Relaxed structures: TaGe2

The amount of Na in TaGe2 was varied, by putting it in place of one Ta atom in cells of 27 and 18 atoms. In each cell the atoms and the lattice relaxed.

TaGe2 (P6222), relaxed in HSE12s:
{"group": "P6_222", "cell": {"a": 4.958, "c": 6.726}, "sites": [["Ge", "6i", 0.1634, 0.3267, 0], ["Ta", "3c", 0, 0.5, "2/3"]]}

Na substituting for Ta in TaGe2 (P6222), 11.1% Na, relaxed in r2SCAN:
27
Lattice="4.9607 0 -6.8318 2.4791 -4.3158 6.831 -2.4791 -4.3158 -6.831" pbc="T T T"
Ge 3.742 -3.597 -9.158
Ta 3.754 -6.459 -9.117
Ge 1.266 -5.03 -9.113
Ge 2.464 -5.748 -6.849
Ta 0.02 -4.327 -6.846
Ge 2.453 -2.887 -6.809
Ge 3.742 -7.921 -4.556
Ta 1.249 -6.487 -4.571
Ge -1.26 -5.018 -4.562
Ge 1.249 -3.609 -4.562
Ge 3.737 -5.033 -4.519
Ta 3.72 -2.153 -4.53
Ge 1.219 -7.921 -2.276
Ta 3.712 -6.487 -2.261
Ge 1.224 -5.033 -2.312
Ge 6.221 -5.018 -2.269
Ge 3.711 -3.609 -2.27
Ta 1.24 -2.153 -2.302
Ge 0 -7.277 0
Ge 2.497 -5.748 0.017
Na 0 -4.31 0
Ta 4.94 -4.327 0.014
Ge 2.507 -2.887 -0.023
Ge 0 -1.35 0
Ta 1.207 -6.459 2.285
Ge 3.694 -5.03 2.281
Ge 1.219 -3.597 2.326

Na substituting for Ta in TaGe2 (P6222), 11.1% Na, relaxed in PBEsol:
27
Lattice="4.931 0 -6.8171 2.4647 -4.2902 6.8165 -2.4647 -4.2902 -6.8165" pbc="T T T"
Ta 3.727 -6.421 -9.096
Ge 1.257 -5 -9.093
Ge 3.717 -3.576 -9.132
Ge 2.45 -5.72 -6.833
Ta 0.02 -4.301 -6.83
Ge 2.442 -2.865 -6.796
Ta 1.24 -6.449 -4.562
Ge -1.25 -4.991 -4.553
Ge 1.24 -3.586 -4.551
Ge 3.716 -7.871 -4.547
Ge 3.711 -5.003 -4.513
Ta 3.698 -2.141 -4.523
Ge 1.214 -7.871 -2.27
Ta 3.691 -6.449 -2.255
Ge 1.22 -5.003 -2.304
Ge 6.181 -4.991 -2.264
Ge 3.691 -3.586 -2.266
Ta 1.233 -2.141 -2.294
Ge 0 -7.226 0
Ge 2.481 -5.72 0.016
Na 0 -4.286 0
Ta 4.911 -4.301 0.013
Ge 2.489 -2.865 -0.021
Ge 0 -1.35 0
Ta 1.204 -6.421 2.279
Ge 3.674 -5 2.276
Ge 1.214 -3.576 2.315

Na substituting for Ta in TaGe2 (P6222), 11.1% Na, relaxed in r2SCAN+SOC:
27
Lattice="4.9597 0 -6.8319 2.48 -4.3147 6.8321 -2.48 -4.3147 -6.8321" pbc="T T T"
Ge 3.74 -3.597 -9.158
Ta 3.751 -6.458 -9.118
Ge 1.264 -5.029 -9.114
Ge 2.461 -5.745 -6.849
Ta 0.019 -4.324 -6.845
Ge 2.452 -2.886 -6.81
Ge 3.742 -7.919 -4.556
Ta 1.248 -6.487 -4.57
Ge -1.261 -5.017 -4.563
Ge 1.251 -3.609 -4.562
Ge 3.735 -5.031 -4.52
Ta 3.722 -2.154 -4.53
Ge 1.218 -7.919 -2.276
Ta 3.712 -6.487 -2.262
Ge 1.225 -5.031 -2.312
Ge 6.221 -5.017 -2.269
Ge 3.709 -3.609 -2.27
Ta 1.238 -2.154 -2.302
Ge 0 -7.273 0
Ge 2.498 -5.745 0.017
Na 0 -4.308 0
Ta 4.941 -4.324 0.013
Ge 2.507 -2.886 -0.022
Ge 0 -1.351 0
Ta 1.209 -6.458 2.286
Ge 3.695 -5.029 2.282
Ge 1.219 -3.597 2.326

Na substituting for Ta in TaGe2 (P6222), 11.1% Na, relaxed in HSE06:
27
Lattice="4.9527 0 -6.8223 2.4727 -4.3099 6.8197 -2.4727 -4.3099 -6.8197" pbc="T T T"
Ta 3.75 -6.449 -9.106
Ge 1.268 -5.022 -9.1
Ge 3.74 -3.593 -9.144
Ge 2.464 -5.737 -6.84
Ta 0.022 -4.324 -6.837
Ge 2.451 -2.888 -6.797
Ta 1.247 -6.477 -4.567
Ge -1.258 -5.01 -4.555
Ge 1.246 -3.604 -4.553
Ge 3.738 -7.911 -4.549
Ge 3.732 -5.027 -4.515
Ta 3.712 -2.149 -4.523
Ge 1.215 -7.911 -2.274
Ta 3.706 -6.477 -2.255
Ge 1.221 -5.027 -2.307
Ge 6.211 -5.01 -2.268
Ge 3.706 -3.604 -2.269
Ta 1.24 -2.149 -2.299
Ge 0 -7.264 0
Ge 2.489 -5.737 0.018
Na 0 -4.304 0
Ta 4.931 -4.324 0.014
Ge 2.502 -2.888 -0.026
Ge 0 -1.35 0
Ta 1.202 -6.449 2.283
Ge 3.685 -5.022 2.278
Ge 1.213 -3.593 2.322

Na substituting for Ta in TaGe2 (P6222), 16.7% Na, relaxed in r2SCAN:
{"group": "C222", "cell": {"a": 4.967, "b": 8.616, "c": 13.79}, "sites": [["Ge", "4g", 0, 0.1609, 0], ["Ge", "4h", 0, 0.1624, 0.5], ["Ge", "8l", 0.2441, 0.0813, 0.3354], ["Ge", "8l", 0.2453, 0.4172, 0.8284], ["Na", "2b", 0, 0.5, 0], ["Ta", "2c", 0, 0.5, 0.5], ["Ta", "4k", 0.25, 0.25, 0.1742], ["Ta", "4k", 0.25, 0.25, 0.6616]]}

Na substituting for Ta in TaGe2 (P6222), 16.7% Na, relaxed in PBEsol:
{"group": "C222", "cell": {"a": 4.934, "b": 8.562, "c": 13.764}, "sites": [["Ge", "4g", 0, 0.3379, 0], ["Ge", "4h", 0, 0.337, 0.5], ["Ge", "8l", 0.2453, 0.4183, 0.6647], ["Ge", "8l", 0.2468, 0.083, 0.1712], ["Na", "2a", 0, 0, 0], ["Ta", "2d", 0, 0, 0.5], ["Ta", "4k", 0.25, 0.25, 0.3382], ["Ta", "4k", 0.25, 0.25, 0.8264]]}

Na substituting for Ta in TaGe2 (P6222), 16.7% Na, relaxed in r2SCAN+SOC:
{"group": "C222", "cell": {"a": 4.967, "b": 8.612, "c": 13.795}, "sites": [["Ge", "4g", 0, 0.1609, 0], ["Ge", "4h", 0, 0.1624, 0.5], ["Ge", "8l", 0.2441, 0.0812, 0.3355], ["Ge", "8l", 0.2452, 0.417, 0.8285], ["Na", "2b", 0, 0.5, 0], ["Ta", "2c", 0, 0.5, 0.5], ["Ta", "4k", 0.25, 0.25, 0.1744], ["Ta", "4k", 0.25, 0.25, 0.6616]]}

Na substituting for Ta in TaGe2 (P6222), 16.7% Na, relaxed in HSE06:
{"group": "C222", "cell": {"a": 4.96, "b": 8.61, "c": 13.757}, "sites": [["Ge", "4g", 0, 0.161, 0], ["Ge", "4h", 0, 0.1622, 0.5], ["Ge", "8l", 0.2437, 0.0812, 0.3354], ["Ge", "8l", 0.2448, 0.4174, 0.8286], ["Na", "2b", 0, 0.5, 0], ["Ta", "2c", 0, 0.5, 0.5], ["Ta", "4k", 0.25, 0.25, 0.1744], ["Ta", "4k", 0.25, 0.25, 0.6615]]}

Na substituting for Ta in TaGe2 (P6222), 16.7% Na, relaxed in HSE12s:
{"group": "C222", "cell": {"a": 4.955, "b": 8.599, "c": 13.748}, "sites": [["Ge", "4g", 0, 0.1609, 0], ["Ge", "4h", 0, 0.1621, 0.5], ["Ge", "8l", 0.2436, 0.0812, 0.3354], ["Ge", "8l", 0.245, 0.4175, 0.8286], ["Na", "2b", 0, 0.5, 0], ["Ta", "2c", 0, 0.5, 0.5], ["Ta", "4k", 0.25, 0.25, 0.1744], ["Ta", "4k", 0.25, 0.25, 0.6615]]}
